Relaxed structures: MnN

In MnN, one N atom in 16 was replaced by O or P. All runs used one cell of 32 atoms, in which the atoms and the lattice relaxed.

O substituting for N in MnN (I4/mmm), 1 in 16, spin-polarized, relaxed in PBEsol:
{"group": "I4/mmm", "cell": {"a": 8.218, "c": 8.105}, "sites": [["Mn", "4d", 0, 0.5, 0.25], ["Mn", "4e", 0, 0, 0.2376], ["Mn", "8f", 0.25, 0.25, 0.25], ["Mn", "8i", 0, 0.2499, 0], ["Mn", "8j", 0, 0.2618, 0.5], ["N", "2a", 0, 0, 0], ["N", "4c", 0, 0.5, 0], ["N", "8h", 0.2492, 0.2492, 0.5], ["N", "16n", 0, 0.2494, 0.2508], ["O", "2b", 0, 0, 0.5]]}

O substituting for N in MnN (I4/mmm), 1 in 16, spin-polarized, relaxed in r2SCAN:
{"group": "I4/mmm", "cell": {"a": 8.434, "c": 8.35}, "sites": [["Mn", "4d", 0, 0.5, 0.25], ["Mn", "4e", 0, 0, 0.2414], ["Mn", "8f", 0.25, 0.25, 0.25], ["Mn", "8i", 0, 0.2498, 0], ["Mn", "8j", 0, 0.2559, 0.5], ["N", "2a", 0, 0, 0], ["N", "4c", 0, 0.5, 0], ["N", "8h", 0.2499, 0.2499, 0], ["N", "16n", 0, 0.2499, 0.2496], ["O", "2b", 0, 0, 0.5]]}

P substituting for N in MnN (I4/mmm), 1 in 16, spin-polarized, relaxed in PBEsol:
{"group": "I4/mmm", "cell": {"a": 8.314, "c": 8.182}, "sites": [["Mn", "4d", 0, 0.5, 0.25], ["Mn", "4e", 0, 0, 0.2297], ["Mn", "8f", 0.25, 0.25, 0.25], ["Mn", "8i", 0, 0.249, 0], ["Mn", "8j", 0, 0.2677, 0.5], ["N", "2a", 0, 0, 0], ["N", "4c", 0, 0.5, 0], ["N", "8h", 0.2467, 0.2467, 0], ["N", "16n", 0, 0.2514, 0.2492], ["P", "2b", 0, 0, 0.5]]}

P substituting for N in MnN (I4/mmm), 1 in 16, spin-polarized, relaxed in r2SCAN:
{"group": "I4/mmm", "cell": {"a": 8.533, "c": 8.431}, "sites": [["Mn", "4d", 0, 0.5, 0.25], ["Mn", "4e", 0, 0, 0.2316], ["Mn", "8f", 0.25, 0.25, 0.25], ["Mn", "8i", 0, 0.2487, 0], ["Mn", "8j", 0, 0.2663, 0.5], ["N", "2a", 0, 0, 0], ["N", "4c", 0, 0.5, 0], ["N", "8h", 0.2457, 0.2457, 0], ["N", "16n", 0, 0.2533, 0.2481], ["P", "2b", 0, 0, 0.5]]}
